Zn2Hf2GeO8 (C2/m)

Zn2Hf2GeO8 was modelled from Zn2Sn2GeO8 (C2/m; itself made from Ga4GeO8 by substitution) by replacing Sn by Hf.

Method
VASP relaxed the cell in r2SCAN, with PBE PAW potentials (O, Zn, Ge_d, Hf_pv), a 520 eV cutoff, Gaussian smearing of 0.02 eV. That geometry also served for mBJ (VASP). A copy was also relaxed with PBEsol (VASP).

Computing times, on virtual CPUs of a shared Intel Xeon server
Method | k-points | One run
r2SCAN (VASP) | 8×8×8 | 7.9 min on 16 CPUs
PBEsol (VASP) | 8×8×8 | 3.8 min on 8 CPUs
mBJ (VASP) | 8×8×8 | 7.2 min on 8 CPUs
One run is the wall time to compute the 13-atom cell from scratch, at fixed geometry with those k-points, plus any analysis of its bands, orbitals and charges, which differs between methods.

Properties
Band gap (eV): r2SCAN gives 3.29, mBJ gives 4.40, PBEsol gives 2.62
Formation energy (eV/atom): r2SCAN gives −2.585, PBEsol gives −2.408
Volume per atom (Å³): r2SCAN gives 11.95, PBEsol gives 11.93
Harmonic-mean electron mass (m_e): r2SCAN gives 0.398, mBJ gives 0.544, PBEsol gives 0.380

In r2SCAN the gap is indirect; the valence edge is mainly O p.

Stability
At 0 K, the machine-learned potential MACE-MPA-0+D3(BJ) finds no imaginary vibration in a supercell of 26 atoms.

Structure
data_Zn2Hf2GeO8
_symmetry_space_group_name_H-M 'C2/m'
_symmetry_Int_Tables_number 12
_cell_length_a 11.41
_cell_length_b 3.142
_cell_length_c 10.024
_cell_angle_alpha 90
_cell_angle_beta 120.2
_cell_angle_gamma 90
loop_
_atom_site_label
_atom_site_fract_x
_atom_site_fract_y
_atom_site_fract_z
O1 0.1265 0 0.7231
O2 0.4 0 0.0174
O3 0.3642 0 0.5357
O4 0.0877 0 0.2156
Zn1 0.22 0 0.6053
Ge1 0 0 0
Hf1 0.4704 0 0.2527

Hf has 6 O at 2.00 to 2.21 Å; Zn has 4 O at 1.95 to 2.08 Å; Ge has 6 O at 1.87 to 2.00 Å.